Crystal record: CaHoFe4Ge4 (P4/mmm)

The starting structure is that of CaLaIr4Ge4 (P4/mmm), with La replaced by Ho, and Ir replaced by Fe.

Method
VASP relaxed the atoms and the lattice in PBE, with PBE PAW potentials (Ca_pv, Fe_pv, Ge_d, Ho_3), a 520 eV cutoff, Gaussian smearing of 0.1 eV and 7×7×3 k-points along the computed cell's own vectors. The spins are collinear and spin–orbit coupling is left out, so no moment has an orbital part. An atom's moment is the part within a sphere round it, so the atoms' moments needn't add up to the cell's. In a test, such moments on V to Ni lay typically 0.2 to 0.4 μB from measured ordered moments. In a test, a search of spin orders like the one below ended with antiparallel spins for three in four known antiferromagnets, and with parallel ones for seven in eight ferromagnets.

Computing times, on virtual CPUs of a shared Intel Xeon server
Method | k-points | Work | Runs | Total CPU time
PBE (VASP) | 7×7×3 | 1 cell of 10 atoms, relaxed | 8 | 3 h
A total includes any relaxation, mostly from another method's geometry, and further runs for band edges, spin states, other properties or references, whose cells and meshes can differ.

The 4f electrons of Ho are frozen in the core, as in Ho³⁺, so no computed moment includes theirs. By Hund's rules the free ion has 10 μB, from spin and orbit together, and a crystal's field can lower that. The PBE formation energy is against the pure elements, each relaxed by the same method, and has no fitted corrections. In a test on known compounds, such values lay typically 0.05 eV per atom from measured enthalpies, and over 0.18 in one case of ten. It doesn't show whether the crystal is stable against other compounds.

Structure
The crystal is tetragonal (P4/mmm). Its 10-atom cell in fractional coordinates:
a, b, c = 3.919, 3.919, 10.642 Å; α, β, γ = 90°, 90°, 90°
Ca 0 0 0
Fe 0 0.5 0.254
Fe 0.5 0 0.746
Fe 0.5 0 0.254
Fe 0 0.5 0.746
Ge 0.5 0.5 0.127
Ge 0 0 0.621
Ge 0 0 0.379
Ge 0.5 0.5 0.873
Ho 0.5 0.5 0.5

Spin moments in μB, without the 4f electrons of Ho, in the same order of atoms:
PBE: −0.02 1.38 1.38 1.38 1.38 −0.07 −0.06 −0.06 −0.07 0.02

Results
Net spin moment of the 10-atom cell, without the 4f electrons of Ho: PBE gives 5.23 μB
Formation energy: PBE gives −0.382 eV/atom
Volume: PBE gives 16.34 Å³ per atom

In PBE the state given has parallel spins, and no gap or one of under 0.1 eV. Its spins started with sizes of 3 μB on Fe. The crystal was first relaxed from a start with parallel spins, and two other patterns of signs were then tried at that geometry. The first state is the one given. The nearest other had antiparallel spins that cancel, and lay 10 meV per atom of Fe above it. An order that wasn't tried may lie lower. The relaxation kept the symmetry of the atoms and their starting spins. Any distortions of under 0.02 Å were then averaged out.